Computed properties of Pt2CuZn (Pmm2)

The starting structure is a calculated one from the Alexandria database (agm003164892).

Method
The geometry is from r2SCAN (our DFT code, 500 eV cutoff) under symmetry constraints. Values from PBEsol (our DFT code) follow a separate relaxation.

Computing times, on virtual CPUs of a shared AMD EPYC server
Method | k-points | One run
r2SCAN (our DFT code) | 14×10×7 | 76 s on 1 CPU
PBEsol (our DFT code) | 14×10×7 | 51 s on 1 CPU
rSCAN (GPAW) | 14×10×7 | not given
rMS-RPBEl (VASP) | 14×10×7 | not given
HSE06 (our DFT code) | 11×8×6 | 50 s on 4 CPUs
HSE12 (our DFT code) | 11×8×6 | 49 s on 4 CPUs
One run is the wall time to compute the 4-atom cell from scratch, at fixed geometry with those k-points, plus any analysis of its bands, orbitals and charges, which differs between methods.

The plasma energy is the unscreened one, from the bands' slopes on the Fermi surface, which was sampled on a fine grid of its own, and not on the k-mesh. It is not the plasmon's energy, which is shifted by transitions between bands. Among metals that have been measured, Drude fits to optical data mostly come within 10% of such values for simple and noble metals. They are up to about 40% lower for transition metals and their compounds, and lower still for strongly correlated ones. The mean over directions is a root mean square. Spin-orbit coupling can matter with Pt: in tests on metals with 5d elements, it lowered the plasma energy by 5% typically and 17% at most. The resistivity is only the part that phonons cause in a perfect, ordered crystal, by the Boltzmann equation with harmonic phonons and no thermal expansion. In tests, half of 74 compounds measured 1.1 to 2 times r2SCAN's value, or 1.2 to 2.1 times PBEsol's, in part from their defects. A quarter measured more, carbides often several times as much, and a few about a third less than was computed. Spin-orbit coupling is left out, and can matter with Pt: in tests with Ta, W, Re, Ir and Pt, leaving it out put the resistivity 4 to 36% low. The mean over directions is the inverse of the mean conductivity, and is near a polycrystal's value.

Structure
The crystal is orthorhombic (Pmm2). Its primitive cell in extended XYZ format, in Å:
4
Lattice="2.7397 0 0 0 3.7987 0 0 0 5.3756" pbc="T T T"
Cu 0 0 2.751
Zn 1.37 1.899 4.149
Pt 0 0 5.37
Pt 1.37 1.899 1.574

Properties
Method | Formation energy (eV/atom) | Volume per atom (Å³) | Resistivity from phonons at 300 K (mean over directions), in μΩ cm | Drude plasma energy (mean over directions), in eV
r2SCAN | −0.319 | 13.99 | 5.5 | 6.25
PBEsol | −0.275 | 13.76 | 5.6 | 6.06

It has no band gap in r2SCAN. It has none in HSE06 or HSE12 either.

Stability
At 0 K, r2SCAN finds no imaginary vibration in a supercell of 160 atoms, though the machine-learned potential SevenNet-0 finds it unstable against strain.